Relaxed structures: In3AlSb4

Biaxial strain was applied to In3AlSb4 in the (010) plane. Positive strain is tensile. Indices refer to the conventional cell of the ordered crystal (Cm). On the cubic axes of the simpler crystal in which Al and In aren't told apart, (010) is of the type {110}. The atoms and the rest of the lattice relaxed, so that the only stress is the imposed one.

In3AlSb4 (Cm), +1% biaxial strain in the (010) plane, relaxed in r2SCAN (VASP):
{"group": "Cm", "cell": {"a": 30.221, "b": 4.547, "c": 7.981, "beta": 94.98}, "sites": [["Al", "2a", 0.2511, 0, 0.7493], ["Al", "2a", 0.4987, 0, 0.4995], ["In", "2a", 0.0014, 0, 0.9993], ["In", "2a", 0.1239, 0, 0.3798], ["In", "2a", 0.1267, 0.5, 0.8688], ["In", "2a", 0.2487, 0.5, 0.2488], ["In", "2a", 0.3753, 0, 0.1235], ["In", "2a", 0.3753, 0.5, 0.6247], ["Sb", "2a", 0.0884, 0.5, 0.5311], ["Sb", "2a", 0.0958, 0, 0.0323], ["Sb", "2a", 0.2186, 0, 0.4212], ["Sb", "2a", 0.2217, 0.5, 0.894], ["Sb", "2a", 0.341, 0, 0.7805], ["Sb", "2a", 0.3429, 0.5, 0.2819], ["Sb", "2a", 0.4699, 0, 0.1674], ["Sb", "2a", 0.4704, 0.5, 0.648]]}

In3AlSb4 (Cm), +1% biaxial strain in the (010) plane, relaxed in PBEsol (VASP):
{"group": "Cm", "cell": {"a": 30.053, "b": 4.53, "c": 7.938, "beta": 94.91}, "sites": [["Al", "2a", 0.251, 0, 0.7496], ["Al", "2a", 0.4986, 0, 0.4997], ["In", "2a", 0.0014, 0, 0.9993], ["In", "2a", 0.124, 0, 0.3798], ["In", "2a", 0.1267, 0.5, 0.8688], ["In", "2a", 0.2487, 0.5, 0.2487], ["In", "2a", 0.3753, 0, 0.123], ["In", "2a", 0.3754, 0.5, 0.6244], ["Sb", "2a", 0.0886, 0.5, 0.5312], ["Sb", "2a", 0.0958, 0, 0.0324], ["Sb", "2a", 0.2186, 0, 0.4207], ["Sb", "2a", 0.2216, 0.5, 0.8946], ["Sb", "2a", 0.3411, 0, 0.7803], ["Sb", "2a", 0.3429, 0.5, 0.2817], ["Sb", "2a", 0.4699, 0, 0.167], ["Sb", "2a", 0.4704, 0.5, 0.6486]]}

In3AlSb4 (Cm), +2% biaxial strain in the (010) plane, relaxed in r2SCAN (VASP):
{"group": "Cm", "cell": {"a": 30.52, "b": 4.521, "c": 8.06, "beta": 94.98}, "sites": [["Al", "2a", 0.2511, 0, 0.7488], ["Al", "2a", 0.499, 0, 0.499], ["In", "2a", 0.0015, 0, 0.9988], ["In", "2a", 0.1241, 0, 0.3788], ["In", "2a", 0.1268, 0.5, 0.8682], ["In", "2a", 0.249, 0.5, 0.2484], ["In", "2a", 0.3754, 0, 0.1227], ["In", "2a", 0.3754, 0.5, 0.6238], ["Sb", "2a", 0.0884, 0.5, 0.5317], ["Sb", "2a", 0.0955, 0, 0.0329], ["Sb", "2a", 0.2185, 0, 0.4217], ["Sb", "2a", 0.2215, 0.5, 0.8949], ["Sb", "2a", 0.3408, 0, 0.7812], ["Sb", "2a", 0.3429, 0.5, 0.2825], ["Sb", "2a", 0.4698, 0, 0.1681], ["Sb", "2a", 0.4703, 0.5, 0.6486]]}

In3AlSb4 (Cm), +2% biaxial strain in the (010) plane, relaxed in PBEsol (VASP):
{"group": "Cm", "cell": {"a": 30.351, "b": 4.502, "c": 8.016, "beta": 94.91}, "sites": [["Al", "2a", 0.2511, 0, 0.7489], ["Al", "2a", 0.4989, 0, 0.4991], ["In", "2a", 0.0015, 0, 0.9987], ["In", "2a", 0.1242, 0, 0.379], ["In", "2a", 0.1268, 0.5, 0.8685], ["In", "2a", 0.249, 0.5, 0.2483], ["In", "2a", 0.3754, 0, 0.122], ["In", "2a", 0.3755, 0.5, 0.6233], ["Sb", "2a", 0.0886, 0.5, 0.5322], ["Sb", "2a", 0.0955, 0, 0.0333], ["Sb", "2a", 0.2185, 0, 0.4212], ["Sb", "2a", 0.2214, 0.5, 0.8956], ["Sb", "2a", 0.3409, 0, 0.7809], ["Sb", "2a", 0.3429, 0.5, 0.2822], ["Sb", "2a", 0.4697, 0, 0.1677], ["Sb", "2a", 0.4702, 0.5, 0.6493]]}

In3AlSb4 (Cm), +3% biaxial strain in the (010) plane, relaxed in r2SCAN (VASP):
{"group": "Cm", "cell": {"a": 30.819, "b": 4.498, "c": 8.139, "beta": 94.98}, "sites": [["Al", "2a", 0.2512, 0, 0.7484], ["Al", "2a", 0.4991, 0, 0.4985], ["In", "2a", 0.0016, 0, 0.9982], ["In", "2a", 0.1243, 0, 0.3779], ["In", "2a", 0.1268, 0.5, 0.8676], ["In", "2a", 0.2493, 0.5, 0.248], ["In", "2a", 0.3755, 0.5, 0.623], ["In", "2a", 0.3755, 0, 0.1219], ["Sb", "2a", 0.0884, 0.5, 0.5323], ["Sb", "2a", 0.0953, 0, 0.0335], ["Sb", "2a", 0.2184, 0, 0.4221], ["Sb", "2a", 0.2213, 0.5, 0.8957], ["Sb", "2a", 0.3407, 0, 0.7818], ["Sb", "2a", 0.3428, 0.5, 0.2832], ["Sb", "2a", 0.4696, 0, 0.1687], ["Sb", "2a", 0.4701, 0.5, 0.6491]]}

In3AlSb4 (Cm), +3% biaxial strain in the (010) plane, relaxed in PBEsol (VASP):
{"group": "Cm", "cell": {"a": 30.648, "b": 4.477, "c": 8.095, "beta": 94.91}, "sites": [["Al", "2a", 0.2511, 0, 0.7483], ["Al", "2a", 0.4991, 0, 0.4985], ["In", "2a", 0.0016, 0, 0.9981], ["In", "2a", 0.1244, 0, 0.3781], ["In", "2a", 0.1268, 0.5, 0.868], ["In", "2a", 0.2493, 0.5, 0.2478], ["In", "2a", 0.3755, 0, 0.1213], ["In", "2a", 0.3756, 0.5, 0.6225], ["Sb", "2a", 0.0886, 0.5, 0.5329], ["Sb", "2a", 0.0953, 0, 0.034], ["Sb", "2a", 0.2184, 0, 0.4216], ["Sb", "2a", 0.2212, 0.5, 0.8964], ["Sb", "2a", 0.3408, 0, 0.7815], ["Sb", "2a", 0.3428, 0.5, 0.2829], ["Sb", "2a", 0.4695, 0, 0.1682], ["Sb", "2a", 0.4701, 0.5, 0.6498]]}

In3AlSb4 (Cm), +3% biaxial strain in the (010) plane, other dimensions held, relaxed in r2SCAN (VASP):
{"group": "Cm", "cell": {"a": 30.819, "b": 4.576, "c": 8.139, "beta": 94.98}, "sites": [["Al", "2a", 0.2511, 0, 0.7487], ["Al", "2a", 0.4991, 0, 0.499], ["In", "2a", 0.0014, 0, 0.999], ["In", "2a", 0.124, 0, 0.3786], ["In", "2a", 0.1266, 0.5, 0.8688], ["In", "2a", 0.2491, 0.5, 0.2488], ["In", "2a", 0.3753, 0, 0.1229], ["In", "2a", 0.3753, 0.5, 0.6238], ["Sb", "2a", 0.0886, 0.5, 0.5317], ["Sb", "2a", 0.0954, 0, 0.0328], ["Sb", "2a", 0.2186, 0, 0.4212], ["Sb", "2a", 0.2215, 0.5, 0.8949], ["Sb", "2a", 0.3408, 0, 0.781], ["Sb", "2a", 0.343, 0.5, 0.2824], ["Sb", "2a", 0.4697, 0, 0.168], ["Sb", "2a", 0.4703, 0.5, 0.6483]]}

In3AlSb4 (Cm), +3% biaxial strain in the (010) plane, other dimensions held, relaxed in PBEsol (VASP):
{"group": "Cm", "cell": {"a": 30.648, "b": 4.56, "c": 8.095, "beta": 94.91}, "sites": [["Al", "2a", 0.251, 0, 0.7489], ["Al", "2a", 0.499, 0, 0.4991], ["In", "2a", 0.0013, 0, 0.9991], ["In", "2a", 0.1241, 0, 0.3787], ["In", "2a", 0.1266, 0.5, 0.8689], ["In", "2a", 0.2492, 0.5, 0.2487], ["In", "2a", 0.3753, 0, 0.1225], ["In", "2a", 0.3754, 0.5, 0.6237], ["Sb", "2a", 0.0888, 0.5, 0.5318], ["Sb", "2a", 0.0954, 0, 0.0329], ["Sb", "2a", 0.2186, 0, 0.4207], ["Sb", "2a", 0.2214, 0.5, 0.8955], ["Sb", "2a", 0.341, 0, 0.7808], ["Sb", "2a", 0.343, 0.5, 0.2822], ["Sb", "2a", 0.4697, 0, 0.1675], ["Sb", "2a", 0.4702, 0.5, 0.6489]]}
